Computed properties of Cd2Zn2STe3 (Cm)

Cd2Zn2STe3 was modelled from Mg2Zn2STe3 (Cm; itself made from ZnTe by substitution) by replacing Mg by Cd.

Method
The geometry is from PBEsol (GPAW, 550 eV cutoff) under symmetry constraints. Single-point runs followed with the hybrid PBE0@PBE (GPAW) and PBEsol+U (VASP; U = 7.5 eV on Zn d). Values from the machine-learned potential PET-OMAD-S follow a separate relaxation.

Computing times, on virtual CPUs of a shared server
Method | k-points | One run
PBEsol (GPAW) | 6×6×4 | 3.4 min on 6 CPUs
PBEsol+U (VASP) | 6×6×4 | not given
PBE0@PBE (GPAW) | 4×4×2 | 7.7 min on 2 CPUs
PET-OMAD-S | n/a | under 1 s on 1 CPU
One run is the wall time to compute the 8-atom cell from scratch, at fixed geometry with those k-points, plus any analysis of its bands, orbitals and charges, which differs between methods.

Spin-orbit coupling is left out of the properties listed below, though the crystal holds Te. The formation energy's elemental references include the S8 molecule.

Structure
The crystal is monoclinic (Cm). Its primitive cell in POSCAR format:
Cd2Zn2STe3
1.0
7.1795 -2.1405 -0.0109
7.1795 2.1405 -0.0109
-1.3166 0 7.3533
Cd S Zn Te
2 1 2 3
Direct
0.1043 0.1043 0.3617
0.8801 0.8801 0.6064
0.9261 0.9261 0.2917
0.6324 0.6324 0.8825
0.381 0.381 0.1433
0.6829 0.6829 0.5676
0.4476 0.4476 0.8336
0.1957 0.1957 0.0631

Cd has 1 S at 2.52 to 2.55 and 3 Te at 2.76 to 2.80 Å.

Stability
At 0 K, PET-OMAD-S finds no imaginary vibration in a supercell of 64 atoms.

Properties
Property | Method and value
Band gap (eV) | PBEsol gives 0.48, PBE0@PBE gives 2.02, PBEsol+U gives 0.62
Formation energy (eV/atom) | PBEsol gives −0.432, PET-OMAD-S gives −0.432
Volume per atom (Å³) | PBEsol gives 28.24, PET-OMAD-S gives 28.46
Bulk modulus (GPa) | PET-OMAD-S gives 48

In PBEsol the gap is direct; the valence edge is mainly Te p. Local-orbital PBE+D3 in the program CP2K disagrees on the formation energy, giving −0.573 eV/atom.